Relaxed structures: RbAu5

In RbAu5, every Au atom was replaced by Zn, Ag or Cd. Each began in the structure of RbAu5, and the atoms and the lattice relaxed within its symmetry.

RbAu5 (P6/mmm), relaxed in PBEsol (our DFT code):
{"group": "P6/mmm", "cell": {"a": 5.76, "c": 4.444}, "sites": [["Au", "2c", "1/3", "2/3", 0], ["Au", "3g", 0, 0.5, 0.5], ["Rb", "1a", 0, 0, 0]]}

RbAu5 (P6/mmm), relaxed in BEEF-vdW (VASP):
{"group": "P6/mmm", "cell": {"a": 5.999, "c": 4.571}, "sites": [["Au", "2c", "1/3", "2/3", 0], ["Au", "3g", 0, 0.5, 0.5], ["Rb", "1a", 0, 0, 0]]}

RbAu5 (P6/mmm), relaxed in r2SCAN+SOC (our DFT code):
{"group": "P6/mmm", "cell": {"a": 5.833, "c": 4.434}, "sites": [["Au", "2c", "1/3", "2/3", 0], ["Au", "3g", 0, 0.5, 0.5], ["Rb", "1a", 0, 0, 0]]}

RbAu5 (P6/mmm), relaxed in rev-vdW-DF2 (CP2K):
{"group": "P6/mmm", "cell": {"a": 5.837, "c": 4.488}, "sites": [["Au", "2c", "1/3", "2/3", 0], ["Au", "3g", 0, 0.5, 0.5], ["Rb", "1a", 0, 0, 0]]}

RbZn5 (P6/mmm), relaxed in PBEsol (our DFT code):
{"group": "P6/mmm", "cell": {"a": 5.704, "c": 4.156}, "sites": [["Rb", "1a", 0, 0, 0], ["Zn", "2c", "1/3", "2/3", 0], ["Zn", "3g", 0, 0.5, 0.5]]}

RbZn5 (P6/mmm), relaxed in BEEF-vdW (VASP):
{"group": "P6/mmm", "cell": {"a": 6.044, "c": 4.318}, "sites": [["Rb", "1a", 0, 0, 0], ["Zn", "2c", "1/3", "2/3", 0], ["Zn", "3g", 0, 0.5, 0.5]]}

RbZn5 (P6/mmm), relaxed in r2SCAN+SOC (our DFT code):
{"group": "P6/mmm", "cell": {"a": 5.764, "c": 4.178}, "sites": [["Rb", "1a", 0, 0, 0], ["Zn", "2c", "1/3", "2/3", 0], ["Zn", "3g", 0, 0.5, 0.5]]}

RbZn5 (P6/mmm), relaxed in rev-vdW-DF2 (CP2K):
{"group": "P6/mmm", "cell": {"a": 5.854, "c": 4.225}, "sites": [["Rb", "1a", 0, 0, 0], ["Zn", "2c", "1/3", "2/3", 0], ["Zn", "3g", 0, 0.5, 0.5]]}

RbAg5 (P6/mmm), relaxed in PBEsol (our DFT code):
{"group": "P6/mmm", "cell": {"a": 5.775, "c": 4.49}, "sites": [["Ag", "2c", "1/3", "2/3", 0], ["Ag", "3g", 0, 0.5, 0.5], ["Rb", "1a", 0, 0, 0]]}

RbAg5 (P6/mmm), relaxed in BEEF-vdW (VASP):
{"group": "P6/mmm", "cell": {"a": 6.051, "c": 4.663}, "sites": [["Ag", "2c", "1/3", "2/3", 0], ["Ag", "3g", 0, 0.5, 0.5], ["Rb", "1a", 0, 0, 0]]}

RbAg5 (P6/mmm), relaxed in r2SCAN+SOC (our DFT code):
{"group": "P6/mmm", "cell": {"a": 5.865, "c": 4.526}, "sites": [["Ag", "2c", "1/3", "2/3", 0], ["Ag", "3g", 0, 0.5, 0.5], ["Rb", "1a", 0, 0, 0]]}

RbAg5 (P6/mmm), relaxed in rev-vdW-DF2 (CP2K):
{"group": "P6/mmm", "cell": {"a": 5.882, "c": 4.576}, "sites": [["Ag", "2c", "1/3", "2/3", 0], ["Ag", "3g", 0, 0.5, 0.5], ["Rb", "1a", 0, 0, 0]]}

RbCd5 (P6/mmm), relaxed in PBEsol (our DFT code):
{"group": "P6/mmm", "cell": {"a": 6.206, "c": 4.733}, "sites": [["Cd", "2c", "1/3", "2/3", 0], ["Cd", "3g", 0, 0.5, 0.5], ["Rb", "1a", 0, 0, 0]]}

RbCd5 (P6/mmm), relaxed in BEEF-vdW (VASP):
{"group": "P6/mmm", "cell": {"a": 6.603, "c": 4.932}, "sites": [["Cd", "2c", "1/3", "2/3", 0], ["Cd", "3g", 0, 0.5, 0.5], ["Rb", "1a", 0, 0, 0]]}

RbCd5 (P6/mmm), relaxed in r2SCAN+SOC (our DFT code):
{"group": "P6/mmm", "cell": {"a": 6.292, "c": 4.775}, "sites": [["Cd", "2c", "1/3", "2/3", 0], ["Cd", "3g", 0, 0.5, 0.5], ["Rb", "1a", 0, 0, 0]]}

RbCd5 (P6/mmm), relaxed in rev-vdW-DF2 (CP2K):
{"group": "P6/mmm", "cell": {"a": 6.379, "c": 4.822}, "sites": [["Cd", "2c", "1/3", "2/3", 0], ["Cd", "3g", 0, 0.5, 0.5], ["Rb", "1a", 0, 0, 0]]}

RbCd5 (P6/mmm), held on the lattice of RbAu5, relaxed in r2SCAN (our DFT code):
{"group": "P6/mmm", "cell": {"a": 5.845, "c": 4.461}, "sites": [["Cd", "2c", "1/3", "2/3", 0], ["Cd", "3g", 0, 0.5, 0.5], ["Rb", "1a", 0, 0, 0]]}

RbCd5 (P6/mmm), held on the lattice of RbAu5, relaxed in PBEsol (our DFT code):
{"group": "P6/mmm", "cell": {"a": 5.76, "c": 4.444}, "sites": [["Cd", "2c", "1/3", "2/3", 0], ["Cd", "3g", 0, 0.5, 0.5], ["Rb", "1a", 0, 0, 0]]}

RbCd5 (P6/mmm), held on the lattice of RbAu5, relaxed in BEEF-vdW (VASP):
{"group": "P6/mmm", "cell": {"a": 5.999, "c": 4.571}, "sites": [["Cd", "2c", "1/3", "2/3", 0], ["Cd", "3g", 0, 0.5, 0.5], ["Rb", "1a", 0, 0, 0]]}

RbCd5 (P6/mmm), held on the lattice of RbAu5, relaxed in r2SCAN+SOC (our DFT code):
{"group": "P6/mmm", "cell": {"a": 5.833, "c": 4.434}, "sites": [["Cd", "2c", "1/3", "2/3", 0], ["Cd", "3g", 0, 0.5, 0.5], ["Rb", "1a", 0, 0, 0]]}

RbCd5 (P6/mmm), held on the lattice of RbAu5, relaxed in rev-vdW-DF2 (CP2K):
{"group": "P6/mmm", "cell": {"a": 5.837, "c": 4.488}, "sites": [["Cd", "2c", "1/3", "2/3", 0], ["Cd", "3g", 0, 0.5, 0.5], ["Rb", "1a", 0, 0, 0]]}
